Crystal record: Mg2GeSn3O6 (Cm)

Mg2GeSn3O6 was modelled from Mg2CdSn3O6 (Cm; itself made from SnO by substitution) by replacing Cd by Ge.

HSE06: hybrid DFT (VASP), gave the structure
r2SCAN: meta-GGA DFT (VASP), relaxed for itself
MACE-MPA-0: machine-learned potential, relaxed for itself

Computing times, on virtual CPUs of a shared Intel Xeon server
Method | k-points | One run
HSE06 (VASP) | 3×3×3 | 20 min on 16 CPUs
r2SCAN (VASP) | 5×5×5 | 4.1 min on 12 CPUs
revTPSS (VASP) | 5×5×5 | 17 min on 2 CPUs
MGGAC (VASP) | 5×5×5 | 7.8 min on 2 CPUs
MACE-MPA-0 | n/a | under 1 s on 1 CPU
One run is the wall time to compute the 12-atom cell from scratch, at fixed geometry with those k-points, plus any analysis of its bands, orbitals and charges, which differs between methods. Semilocal runs correct the energies, forces and stresses of HSE06 (VASP) for a coarse k-mesh, and a single run's time leaves them out.

The cell's proportions changed by 24% as it relaxed. A machine-learned potential finds that this structure, once disturbed, distorts and gains at least 16 meV per atom. The HSE06 k-mesh is coarse, which can put its gap about 0.05 eV off.

The crystal is monoclinic (Cm). Its primitive cell in extended XYZ format, in Å:
12
Lattice="-7.8704 -2.6628 0.4277 -7.8704 2.6628 0.4277 1.4365 0 -5.054" pbc="T T T"
O -11.801 -1.319 0.537
O -11.801 1.319 0.537
O -7.996 1.345 -3.126
O -7.996 -1.345 -3.126
O -6.192 -1.354 -1.144
O -6.192 1.354 -1.144
Mg -6.602 0 -2.629
Mg -0.897 0 -4.858
Ge -12.463 0 -0.894
Sn -4.173 0 -4.63
Sn -9.694 0 -2.858
Sn -0.02 0 -1.859

Property | HSE06 | r2SCAN | MACE-MPA-0
Band gap (eV) | 2.10 | 1.60 | n/a
Formation energy (eV/atom) | −1.590 | −1.722 | −1.738
Volume per atom (Å³) | 17.38 | 17.22 | 17.80
Bulk modulus (GPa) | n/a | n/a | 58
Harmonic-mean electron mass (m_e) | n/a | 0.757 | n/a

In HSE06 the gap is indirect. PBEsol in the program VASP disagrees on the harmonic-mean electron mass, giving 0.503 m_e.

At 0 K, MACE-MPA-0 finds no imaginary vibration in a supercell of 24 atoms.